Computed properties of RhNiAg2 (P4/mmm)

This crystal was built from RhNiAl2 (P4/mmm; itself made from RhAl by substitution) by replacing Al by Ag.

Method
VASP relaxed the cell in PBEsol, with PBE PAW potentials (Ni, Rh_pv, Ag), a 450 eV cutoff, Gaussian smearing of 0.1 eV. That geometry also served for r2SCAN (VASP). A copy was also relaxed with the machine-learned potential MACE-MPA-0.

Computing times, on virtual CPUs of a shared Intel Xeon server
Method | k-points | One run
PBEsol (VASP) | 13×13×7 | 3 min on 1 CPU
r2SCAN (VASP) | 13×13×7 | 9.5 min on 2 CPUs
MACE-MPA-0 | n/a | under 1 s on 1 CPU
One run is the wall time to compute the 4-atom cell from scratch, at fixed geometry with those k-points, plus any analysis of its bands, orbitals and charges, which differs between methods.

The cell's proportions changed by 48% as it relaxed. The density of states is a broadened average over interpolated bands, and can be 20% or more from the value at the Fermi level itself. Bulk RhNiAg2 was computed with parallel spins. At its relaxed geometry under PBEsol, the lower of two antiparallel starts ends within 15 meV per magnetic atom, so the true order is left open. A review of the runs doubts the spin moment per atom and density of states from LDA (Elk), as a missing or small moment may come from starting with too little spin, or none.

Properties
Property | PBEsol | MACE-MPA-0 | r2SCAN
Formation energy (eV/atom) | 0.316 | 0.315 | n/a
Spin moment per atom (μB) | 0.25 | n/a | 0.35
Volume per atom (Å³) | 14.26 | 15.19 | n/a
Bulk modulus (GPa) | 171 | 122 | n/a
Density of states at E_F (states/eV per atom) | 1.36 | n/a | 1.01

It has no band gap in PBEsol, and the states at the Fermi level are mainly Ni d and Rh d. All-electron LDA in the program Elk disagrees on the spin moment per atom, giving 0.00 μB.

Stability
At 0 K, PBEsol finds no imaginary vibration at the zone centre, though MACE-MPA-0 finds it unstable, with imaginary vibration in a supercell of 64 atoms (down to 38i cm⁻¹). In PBEsol it is unstable against its elements.

Structure
The crystal is tetragonal, P4/mmm (No. 123), with a = 2.690 Å, c = 7.882 Å. Its sites are Ag 2g (0, 0, 0.264); Ni 1d (1/2, 1/2, 1/2); Rh 1c (1/2, 1/2, 0).